Magnetic moments of LaV5P3 (Cmcm)

The starting structure is that of LaCo5P3 (Cmcm), with Co replaced by V.

VASP relaxed the atoms and the lattice in PBE, with PBE PAW potentials (P, V_pv, La), a 520 eV cutoff, Gaussian smearing of 0.1 eV and 8×8×2 k-points along the computed cell's own vectors. The spins are collinear and spin–orbit coupling is left out, so no moment has an orbital part. An atom's moment is the part within a sphere round it, so the atoms' moments needn't add up to the cell's.

Computing times, on virtual CPUs of a shared server
Method | k-points | Work | Runs | Total CPU time
PBE (VASP) | 8×8×2 | 1 cell of 18 atoms, relaxed | 5 | 8.8 h
A total includes any relaxation, mostly from another method's geometry, and further runs for band edges, spin states, other properties or references, whose cells and meshes can differ.

The PBE formation energy is against the pure elements, each relaxed by the same method, and has no fitted corrections. In a test on known compounds, such values lay typically 0.05 eV per atom from measured enthalpies, and over 0.18 in one case of ten. It doesn't show whether the crystal is stable against other compounds.

The crystal is orthorhombic (Cmcm). Its 18-atom cell in fractional coordinates:
a, b, c = 6.67, 6.67, 12.301 Å; α, β, γ = 90°, 90°, 149.16°
P 0.6352 0.3648 0.25
P 0.3648 0.6352 0.75
P 0.1219 0.8781 0.5541
P 0.8781 0.1219 0.4459
P 0.8781 0.1219 0.0541
P 0.1219 0.8781 0.9459
V 0.0546 0.9454 0.142
V 0.0546 0.9454 0.358
V 0.6915 0.3085 0.4404
V 0.3085 0.6915 0.5596
V 0.3085 0.6915 0.9404
V 0.6915 0.3085 0.0596
V 0.5 0.5 0.5
V 0.5 0.5 0
V 0.9454 0.0546 0.642
V 0.9454 0.0546 0.858
La 0.3383 0.6617 0.25
La 0.6617 0.3383 0.75

Spin moments in μB, in the same order of atoms:
PBE: 0.00 0.00 0.00 0.00 0.00 0.00 0.00 0.00 0.00 0.00 0.00 0.00 0.00 0.00 0.00 0.00 0.00 0.00

Property | Method and value
Net spin moment of the 18-atom cell | PBE gives 0.00 μB
Formation energy | PBE gives −0.819 eV/atom
Volume | PBE gives 15.58 Å³ per atom

In PBE the state given has no atom with a moment of 0.1 μB or more, and no gap or one of under 0.1 eV. Its spins started with sizes of 2.5 μB on V. The crystal was first relaxed from a start with parallel spins, and two other patterns of signs were then tried at that geometry. Both ended with much the same moments as the first. An order that wasn't tried may lie lower. The relaxation kept the symmetry of the atoms and their starting spins. Any distortions of under 0.02 Å were then averaged out.